Relaxed structures: GaBAsSb

One point defect at a time was put into GaBAsSb: Sb-on-Ga antisite; As vacancy; Sb vacancy. The perfect cell has 28 atoms. Its lattice was held, and the atoms relaxed.

A neutral Sb-on-Ga antisite in GaBAsSb (R3m), 28-atom cell, relaxed in PBEsol (GPAW):
{"group": "R3", "cell": {"a": 10.166, "c": 19.104}, "sites": [["As", "3a", 0, 0, 0.0297], ["As", "9b", 0.0503, 0.7958, 0.7008], ["As", "9b", 0.1406, 0.4246, 0.0279], ["B", "3a", 0, 0, 0.1384], ["B", "9b", 0.0481, 0.8085, 0.8076], ["B", "9b", 0.1401, 0.4249, 0.1357], ["Ga", "9b", 0.0487, 0.814, 0.3136], ["Ga", "9b", 0.1449, 0.4314, 0.6453], ["Sb", "3a", 0, 0, 0.4892], ["Sb", "3a", 0, 0, 0.6434], ["Sb", "9b", 0.049, 0.8109, 0.1765], ["Sb", "9b", 0.1434, 0.428, 0.509]]}

A neutral As vacancy in GaBAsSb (R3m), 28-atom cell, spin-polarized, relaxed in PBEsol (GPAW):
{"group": "R3", "cell": {"a": 10.166, "c": 19.104}, "sites": [["As", "9b", 0.064, 0.8126, 0.5505], ["As", "9b", 0.1401, 0.413, 0.885], ["B", "3a", 0, 0, 0.0025], ["B", "9b", 0.0492, 0.811, 0.6589], ["B", "9b", 0.1418, 0.4262, 0.9939], ["Ga", "3a", 0, 0, 0.5021], ["Ga", "9b", 0.0582, 0.8136, 0.1719], ["Ga", "9b", 0.18, 0.0343, 0.8406], ["Sb", "3a", 0, 0, 0.3631], ["Sb", "9b", 0.0465, 0.8094, 0.032], ["Sb", "9b", 0.1457, 0.4312, 0.366]]}

A neutral Sb vacancy in GaBAsSb (R3m), 28-atom cell, spin-polarized, relaxed in PBEsol (GPAW):
{"group": "R3", "cell": {"a": 10.166, "c": 19.104}, "sites": [["As", "3a", 0, 0, 0.0326], ["As", "9b", 0.0461, 0.8291, 0.695], ["As", "9b", 0.1466, 0.4329, 0.0322], ["B", "3a", 0, 0, 0.1404], ["B", "9b", 0.0423, 0.8084, 0.8033], ["B", "9b", 0.1064, 0.3817, 0.1329], ["Ga", "3a", 0, 0, 0.608], ["Ga", "9b", 0.0491, 0.8, 0.3171], ["Ga", "9b", 0.1448, 0.4244, 0.6507], ["Sb", "9b", 0.0423, 0.806, 0.1778], ["Sb", "9b", 0.1426, 0.433, 0.5112]]}
